Crystal record: W3VCo4P4 (Pm)

This crystal was derived from W3MnCo4P4 (Pm; itself made from CoWP by substitution) by replacing Mn by V.

Method
We optimised the atoms and lattice with plane-wave PBEsol in GPAW, keeping the symmetry. For comparison we relaxed it with the machine-learned potential MACE-MPA-0.

Computing times, on virtual CPUs of a shared server
Method | k-points | One run
PBEsol (GPAW) | 6×9×5 | 13 min on 8 CPUs
MACE-MPA-0 | n/a | under 1 s on 1 CPU
One run is the wall time to compute the 12-atom cell from scratch, at fixed geometry with those k-points, plus any analysis of its bands, orbitals and charges, which differs between methods.

The density of states is a broadened average over interpolated bands, and can be 20% or more from the value at the Fermi level itself. The formation energy's elemental references include orthorhombic P. The spins were started parallel, and another order may lie lower.

Structure
data_W3VCo4P4
_symmetry_space_group_name_H-M 'Pm'
_symmetry_Int_Tables_number 6
_cell_length_a 5.772
_cell_length_b 3.651
_cell_length_c 6.677
_cell_angle_alpha 90
_cell_angle_beta 90.05
_cell_angle_gamma 90
loop_
_atom_site_label
_atom_site_fract_x
_atom_site_fract_y
_atom_site_fract_z
P1 0.2357 0 0.8784
P2 0.7265 0 0.6256
P3 0.7664 0.5 0.116
P4 0.271 0.5 0.3793
V1 0.5293 0.5 0.8293
Co1 0.8587 0 0.9334
Co2 0.3562 0 0.568
Co3 0.1429 0.5 0.0663
Co4 0.6446 0.5 0.4331
W1 0.9673 0 0.3315
W2 0.4717 0 0.1705
W3 0.0296 0.5 0.6687

Properties
Property | PBEsol | MACE-MPA-0
Formation energy (eV/atom) | −0.642 | −0.558
Spin moment per atom (μB) | 0.03 | n/a
Volume per atom (Å³) | 11.72 | 11.83
Bulk modulus (GPa) | n/a | 257
Density of states within 0.4 eV of E_F (states/eV per atom) | 0.73 | n/a

It has no band gap in PBEsol, and the states at the Fermi level are mainly Co d, W d and V d.

Stability
At 0 K, MACE-MPA-0 finds no imaginary vibration in a supercell of 24 atoms.